Relaxed structures: Zr6CuAs2

The outermost plane of Zr on both faces of a (10-10) film of Zr6CuAs2 was replaced by Ti, Nb or Hf. The film has 18 atoms in its cell. They relaxed, at the in-plane lattice that an earlier step gave it.

A (10-10) film of Zr6CuAs2, about 13 Å thick (on the ordered crystal's own axes), relaxed in PBEsol:
18
Lattice="3.6505 0 0 0 7.3775 0 0 0 24.6685" pbc="T T F"
Zr 0 1.95 6.801
As 1.825 7.304 7.181
Zr 1.825 4.609 7.402
Cu 0 3.803 9.044
Zr 1.825 1.893 9.174
Zr 0 6.756 9.234
Zr 1.825 4.656 10.722
As 1.825 0.033 11.309
Zr 0 2.194 11.78
Zr 0 5.883 12.888
As 1.825 3.722 13.359
Zr 1.825 0.968 13.946
Zr 0 3.067 15.434
Zr 1.825 5.582 15.494
Cu 0 0.114 15.625
Zr 1.825 0.92 17.266
As 1.825 3.615 17.488
Zr 0 5.639 17.867

A (10-10) film of Zr6CuAs2, about 13 Å thick (on the ordered crystal's own axes), relaxed in r2SCAN:
18
Lattice="3.6505 0 0 0 7.3775 0 0 0 24.6685" pbc="T T F"
Zr 0 1.946 6.662
As 1.825 7.303 7.089
Zr 1.825 4.595 7.258
Cu 0 3.811 8.97
Zr 1.825 1.903 9.114
Zr 0 6.757 9.172
Zr 1.825 4.644 10.686
As 1.825 0.04 11.287
Zr 0 2.2 11.771
Zr 0 5.889 12.898
As 1.825 3.728 13.382
Zr 1.825 0.955 13.982
Zr 0 3.068 15.497
Zr 1.825 5.592 15.554
Cu 0 0.122 15.698
Zr 1.825 0.907 17.411
As 1.825 3.614 17.58
Zr 0 5.635 18.007

A (10-10) film of Zr6CuAs2, about 13 Å thick (on the ordered crystal's own axes), with Ti for the outermost Zr, spin-polarized, relaxed in PBEsol:
18
Lattice="3.6505 0 0 0 7.3775 0 0 0 24.0666" pbc="T T F"
Ti 0 1.874 6.718
As 1.825 7.336 6.877
Zr 1.825 4.608 7.107
Cu 0 3.813 8.729
Zr 1.825 1.904 8.872
Zr 0 6.764 8.934
Zr 1.825 4.663 10.42
As 1.825 0.038 11.009
Zr 0 2.198 11.477
Zr 0 5.887 12.589
As 1.825 3.727 13.057
Zr 1.825 0.974 13.647
Zr 0 3.075 15.133
Zr 1.825 5.593 15.194
Cu 0 0.125 15.338
Zr 1.825 0.919 16.959
As 1.825 3.648 17.189
Ti 0 5.563 17.349

A (10-10) film of Zr6CuAs2, about 13 Å thick (on the ordered crystal's own axes), with Ti for the outermost Zr, spin-polarized, relaxed in r2SCAN (doubtful):
18
Lattice="3.6505 0 0 0 7.3775 0 0 0 24.0666" pbc="T T F"
Ti 0 1.91 6.562
As 1.825 7.349 6.797
Zr 1.825 4.653 6.954
Cu 0 3.807 8.616
Zr 1.825 1.89 8.816
Zr 0 6.749 8.886
Zr 1.825 4.63 10.375
As 1.825 0.024 10.99
Zr 0 2.187 11.465
Zr 0 5.876 12.601
As 1.825 3.712 13.077
Zr 1.825 0.941 13.691
Zr 0 3.061 15.18
Zr 1.825 5.579 15.251
Cu 0 0.118 15.45
Zr 1.825 0.964 17.113
As 1.825 3.66 17.27
Ti 0 5.598 17.505

A (10-10) film of Zr6CuAs2, about 13 Å thick (on the ordered crystal's own axes), with Nb for the outermost Zr, spin-polarized, relaxed in PBEsol:
18
Lattice="3.6505 0 0 0 7.3775 0 0 0 24.0666" pbc="T T F"
Nb 0 1.964 6.72
As 1.825 7.353 6.84
Zr 1.825 4.582 7.076
Cu 0 3.815 8.745
Zr 1.825 1.885 8.874
Zr 0 6.742 8.919
Zr 1.825 4.653 10.425
As 1.825 0.016 11.005
Zr 0 2.187 11.474
Zr 0 5.876 12.592
As 1.825 3.705 13.062
Zr 1.825 0.965 13.642
Zr 0 3.053 15.148
Zr 1.825 5.574 15.193
Cu 0 0.126 15.322
Zr 1.825 0.893 16.991
As 1.825 3.665 17.226
Nb 0 5.653 17.346

A (10-10) film of Zr6CuAs2, about 13 Å thick (on the ordered crystal's own axes), with Nb for the outermost Zr, spin-polarized, relaxed in r2SCAN (doubtful):
18
Lattice="3.6505 0 0 0 7.3775 0 0 0 24.0666" pbc="T T F"
Nb 0 1.908 6.564
As 1.825 7.32 6.743
Zr 1.825 4.581 6.991
Cu 0 3.83 8.668
Zr 1.825 1.895 8.796
Zr 0 6.762 8.869
Zr 1.825 4.65 10.392
As 1.825 0.043 10.979
Zr 0 2.208 11.467
Zr 0 5.897 12.6
As 1.825 3.732 13.088
Zr 1.825 0.961 13.675
Zr 0 3.074 15.198
Zr 1.825 5.584 15.27
Cu 0 0.141 15.398
Zr 1.825 0.893 17.076
As 1.825 3.631 17.324
Nb 0 5.596 17.503

A (10-10) film of Zr6CuAs2, about 13 Å thick (on the ordered crystal's own axes), with Hf for the outermost Zr, relaxed in PBEsol:
18
Lattice="3.6505 0 0 0 7.3775 0 0 0 24.0666" pbc="T T F"
Hf 0 1.964 6.558
As 1.825 7.307 6.861
Zr 1.825 4.601 7.091
Cu 0 3.803 8.743
Zr 1.825 1.89 8.884
Zr 0 6.758 8.927
Zr 1.825 4.656 10.416
As 1.825 0.029 11.012
Zr 0 2.191 11.482
Zr 0 5.88 12.585
As 1.825 3.718 13.054
Zr 1.825 0.967 13.65
Zr 0 3.069 15.14
Zr 1.825 5.579 15.183
Cu 0 0.114 15.324
Zr 1.825 0.912 16.976
As 1.825 3.618 17.205
Hf 0 5.653 17.508

A (10-10) film of Zr6CuAs2, about 13 Å thick (on the ordered crystal's own axes), with Hf for the outermost Zr, relaxed in r2SCAN:
18
Lattice="3.6505 0 0 0 7.3775 0 0 0 24.0666" pbc="T T F"
Hf 0 1.957 6.433
As 1.825 7.308 6.766
Zr 1.825 4.585 6.952
Cu 0 3.81 8.671
Zr 1.825 1.901 8.827
Zr 0 6.76 8.863
Zr 1.825 4.645 10.381
As 1.825 0.036 10.99
Zr 0 2.198 11.474
Zr 0 5.887 12.593
As 1.825 3.725 13.076
Zr 1.825 0.956 13.685
Zr 0 3.071 15.203
Zr 1.825 5.589 15.24
Cu 0 0.121 15.395
Zr 1.825 0.896 17.114
As 1.825 3.619 17.3
Hf 0 5.645 17.634
